Relaxed structures: CH2N4

Hydrostatic pressure was applied to CH2N4. The atoms and the lattice relaxed at each pressure.

CH2N4 (P1), relaxed in rVV10 (our DFT code) (doubtful):
7
Lattice="3.5862 0.0764 -0.0153 -0.817 4.5777 0.0006 -1.4687 -1.7768 4.363" pbc="T T T"
N 0.909 1.955 0.304
N -0.012 0.289 1.269
N 0.555 1.504 1.476
H -0.39 -0.248 2.103
N -0.894 -0.726 3.693
H 0.9 2.009 3.841
C 2.121 -1.677 4.302

CH2N4 (P1), relaxed in HSE06+D3(BJ) (our DFT code):
7
Lattice="3.7263 0.0266 0.0166 -0.9131 4.6168 0.0206 -1.4637 -1.7412 4.3193" pbc="T T T"
N 0.929 1.92 0.306
N -0.008 0.308 1.263
N 0.574 1.486 1.458
H -0.387 -0.215 2.09
N -0.879 -0.7 3.671
H 0.93 2.058 3.866
C 2.261 -1.678 4.301

CH2N4 (P1), relaxed in LDA (CP2K):
7
Lattice="3.4826 0.0652 -0.0161 -0.806 4.5113 0.0544 -1.4242 -1.6953 4.2179" pbc="T T T"
N 0.915 1.935 0.27
N -0.016 0.303 1.247
N 0.557 1.497 1.435
H -0.415 -0.235 2.142
N -0.848 -0.658 3.545
H 0.831 2.01 3.745
C 2.056 -1.606 4.15

CH2N4 (P1), at 2 GPa, relaxed in rVV10 (our DFT code):
7
Lattice="3.397 0.1189 -0.0468 -0.7168 4.4439 -0.0203 -1.451 -1.7737 4.3207" pbc="T T T"
N 0.874 1.951 0.29
N -0.008 0.266 1.254
N 0.532 1.491 1.461
H -0.386 -0.275 2.09
N -0.897 -0.73 3.639
H 0.843 1.903 3.732
C 1.236 2.794 4.195

CH2N4 (P1), at 2 GPa, relaxed in r2SCAN+D3(BJ) (VASP):
7
Lattice="3.338 0.1257 -0.0219 -0.6961 4.451 -0.0305 -1.3978 -1.7848 4.2752" pbc="T T T"
N 0.853 1.949 0.286
N 0.003 0.267 1.246
N 0.524 1.487 1.448
H -0.365 -0.275 2.081
N -0.857 -0.736 3.598
H 0.876 1.908 3.704
C 1.257 2.799 4.164

CH2N4 (P1), at 2 GPa, relaxed in HSE06+D3(BJ) (our DFT code):
7
Lattice="3.437 0.0949 -0.011 -0.758 4.4726 -0.0261 -1.4107 -1.7711 4.2736" pbc="T T T"
N 0.863 1.931 0.294
N -0.001 0.277 1.244
N 0.528 1.477 1.443
H -0.368 -0.263 2.071
N -0.857 -0.726 3.612
H 0.895 1.922 3.722
C 1.281 2.81 4.183

CH2N4 (P1), at 4 GPa, relaxed in rVV10 (our DFT code):
7
Lattice="3.2883 0.1352 -0.0685 -0.6696 4.3654 -0.0301 -1.4411 -1.766 4.2914" pbc="T T T"
N 0.856 1.945 0.281
N -0.006 0.253 1.245
N 0.518 1.483 1.45
H -0.387 -0.29 2.083
N -0.901 -0.728 3.603
H 0.794 1.84 3.664
C 1.183 2.729 4.127

CH2N4 (P1), at 4 GPa, relaxed in r2SCAN+D3(BJ) (VASP):
7
Lattice="3.2325 0.1459 0.0148 -0.6463 4.3668 -0.0995 -1.3123 -1.8229 4.2502" pbc="T T T"
N 0.834 1.944 0.283
N 0.018 0.241 1.234
N 0.52 1.467 1.442
H -0.332 -0.314 2.073
N -0.787 -0.774 3.567
H 0.92 1.797 3.629
C 1.294 2.684 4.095

CH2N4 (P1), at 4 GPa, relaxed in HSE06+D3(BJ) (our DFT code):
7
Lattice="3.306 0.1237 -0.0073 -0.6902 4.3745 -0.0668 -1.3629 -1.7873 4.2467" pbc="T T T"
N 0.843 1.926 0.291
N 0.006 0.254 1.232
N 0.518 1.46 1.436
H -0.352 -0.292 2.061
N -0.824 -0.744 3.578
H 0.89 1.828 3.64
C 1.269 2.712 4.107

CH2N4 (P1), at 6 GPa, relaxed in rVV10 (our DFT code):
7
Lattice="3.2131 0.1458 -0.0854 -0.6377 4.3054 -0.0352 -1.4365 -1.7569 4.2658" pbc="T T T"
N 0.841 1.941 0.271
N -0.005 0.245 1.239
N 0.51 1.478 1.44
H -0.388 -0.299 2.078
N -0.907 -0.726 3.57
H 0.756 1.792 3.614
C 1.144 2.681 4.075

CH2N4 (P1), at 6 GPa, relaxed in r2SCAN+D3(BJ) (VASP):
7
Lattice="3.1711 0.1488 -0.0738 -0.6253 4.3037 -0.0309 -1.4053 -1.7518 4.223" pbc="T T T"
N 0.826 1.936 0.268
N 0.002 0.246 1.231
N 0.505 1.472 1.428
H -0.376 -0.294 2.069
N -0.887 -0.718 3.533
H 0.769 1.802 3.591
C 1.148 2.689 4.049

CH2N4 (P1), at 6 GPa, relaxed in HSE06+D3(BJ) (our DFT code):
7
Lattice="3.211 0.1392 0.0109 -0.6495 4.3112 -0.1114 -1.3026 -1.8113 4.2261" pbc="T T T"
N 0.825 1.922 0.285
N 0.015 0.238 1.223
N 0.511 1.449 1.428
H -0.33 -0.318 2.054
N -0.777 -0.771 3.551
H 0.908 1.746 3.584
C 1.28 2.63 4.053

CH2N4 (P1), at 6 GPa, relaxed in LDA (CP2K):
7
Lattice="3.1365 0.1599 -0.0873 -0.5994 4.2442 0.019 -1.4188 -1.6895 4.1408" pbc="T T T"
N 0.851 1.929 0.247
N -0.008 0.258 1.217
N 0.508 1.473 1.405
H -0.426 -0.29 2.124
N -0.872 -0.665 3.448
H 0.731 1.815 3.526
C 1.13 2.703 3.997
